Relaxed structures: CSi7

One point defect at a time was put into CSi7: Si vacancy (site 1 of 4); C vacancy. The perfect cell has 32 atoms. Its lattice was held, and the atoms relaxed.

A neutral Si vacancy (site 1 of 4) in CSi7 (P-4m2), 32-atom cell, relaxed in r2SCAN (VASP):
{"group": "Imm2", "cell": {"a": 7.297, "b": 7.297, "c": 20.856}, "sites": [["C", "8e", 0.2437, 0.2476, 0.2513], ["Si", "2a", 0, 0, 0.1344], ["Si", "2a", 0, 0, 0.3688], ["Si", "2a", 0, 0, 0.6361], ["Si", "2a", 0, 0, 0.8627], ["Si", "2b", 0, 0.5, 0.1336], ["Si", "2b", 0, 0.5, 0.6366], ["Si", "2b", 0, 0.5, 0.8653], ["Si", "4c", 0.2165, 0.5, 0.2961], ["Si", "4c", 0.2455, 0, 0.2981], ["Si", "4c", 0.247, 0, 0.5669], ["Si", "4c", 0.2497, 0.5, 0.5683], ["Si", "4d", 0, 0.2473, 0.9325], ["Si", "4d", 0, 0.249, 0.7053], ["Si", "4d", 0, 0.2499, 0.2027], ["Si", "4d", 0, 0.2818, 0.4287], ["Si", "8e", 0.2445, 0.2523, 0.4988]]}

A neutral Si vacancy (site 1 of 4) in CSi7 (P-4m2), 32-atom cell, relaxed in PBEsol (VASP):
{"group": "Imm2", "cell": {"a": 7.284, "b": 7.284, "c": 20.822}, "sites": [["C", "8e", 0.2423, 0.248, 0.2522], ["Si", "2a", 0, 0, 0.1345], ["Si", "2a", 0, 0, 0.3712], ["Si", "2a", 0, 0, 0.6374], ["Si", "2a", 0, 0, 0.8612], ["Si", "2b", 0, 0.5, 0.1323], ["Si", "2b", 0, 0.5, 0.6385], ["Si", "2b", 0, 0.5, 0.8654], ["Si", "4c", 0.208, 0.5, 0.297], ["Si", "4c", 0.2428, 0, 0.2978], ["Si", "4c", 0.2436, 0, 0.566], ["Si", "4c", 0.2479, 0.5, 0.5689], ["Si", "4d", 0, 0.2455, 0.9329], ["Si", "4d", 0, 0.2482, 0.7079], ["Si", "4d", 0, 0.2509, 0.2035], ["Si", "4d", 0, 0.2994, 0.424], ["Si", "8e", 0.239, 0.254, 0.4976]]}
